Relaxed structures: MnAuAl4

A uniaxial stress strained MnAuAl4 along [001]. Positive strain is tensile. The atoms and the rest of the lattice relaxed, so that the only stress is the imposed one.

MnAuAl4 (I422), -0.75% uniaxial strain along [001], spin-polarized, relaxed in PBE (VASP):
{"group": "I422", "cell": {"a": 6.192, "c": 5.126}, "sites": [["Al", "8j", 0.1622, 0.3378, 0.25], ["Au", "2a", 0, 0, 0], ["Mn", "2b", 0, 0, 0.5]]}

MnAuAl4 (I422), +0.75% uniaxial strain along [001], spin-polarized, relaxed in PBE (VASP):
{"group": "I422", "cell": {"a": 6.161, "c": 5.204}, "sites": [["Al", "8j", 0.1645, 0.3356, 0.25], ["Au", "2a", 0, 0, 0], ["Mn", "2b", 0, 0, 0.5]]}

MnAuAl4 (I422), +1.5% uniaxial strain along [001], spin-polarized, relaxed in PBE (VASP):
{"group": "I422", "cell": {"a": 6.14, "c": 5.242}, "sites": [["Al", "8j", 0.1662, 0.3338, 0.25], ["Au", "2a", 0, 0, 0], ["Mn", "2b", 0, 0, 0.5]]}

MnAuAl4 (I422), +1.5% uniaxial strain along [001], other dimensions held, spin-polarized, relaxed in PBE (VASP):
{"group": "I422", "cell": {"a": 6.177, "c": 5.242}, "sites": [["Al", "8j", 0.1659, 0.3341, 0.25], ["Au", "2a", 0, 0, 0], ["Mn", "2b", 0, 0, 0.5]]}
